PbZr2CGe2 (I-4m2)

PbZr2CGe2 was built from SnSi2CGe2 (I-4m2; itself made from SiGe by substitution) by replacing Si by Zr, then replacing Sn by Pb.

VASP relaxed the cell in PBEsol, with PBE PAW potentials (C, Ge_d, Zr_sv, Pb_d), a 520 eV cutoff, Gaussian smearing of 0.1 eV.

Computing times, on virtual CPUs of a shared server
Method | k-points | One run
PBEsol (VASP) | 9×9×9 | 3.1 min on 1 CPU
r2SCAN (VASP) | 9×9×9 | 4.1 min on 2 CPUs
One run is the wall time to compute the 6-atom cell from scratch, at fixed geometry with those k-points, plus any analysis of its bands, orbitals and charges, which differs between methods.

The cell's proportions changed by 67% as it relaxed. A machine-learned potential finds that this structure, once disturbed, distorts and gains at least 267 meV per atom. The density of states is a broadened average over interpolated bands, and can be 20% or more from the value at the Fermi level itself. The formation energy's elemental references include diamond-cubic C.

The crystal is tetragonal (I-4m2). Its primitive cell in extended XYZ format, in Å:
6
Lattice="0 -3.2848 0 -3.2848 0 0 1.6424 -1.6424 -12.1604" pbc="T T T"
C -1.642 -3.285 -6.08
Zr 0 -3.285 -7.409
Zr -1.642 -1.642 -4.752
Ge 0 -1.642 -9.631
Ge 0 -1.642 -2.529
Pb 0 0 0

Method | Formation energy (eV/atom) | Volume per atom (Å³) | Density of states at E_F (states/eV per atom)
PBEsol | 0.053 | 21.87 | 0.47

It has no band gap in PBEsol, and the states at the Fermi level are mainly Zr d and Ge p. With 12×12×12 k-points in place of 9×9×9, PBEsol gives a density of states at E_F of 0.43 states/eV per atom. The machine-learned potential PET-MAD-S 1.6 has no result, as it relaxes the parent to another structure.

In PBEsol it is unstable against its elements.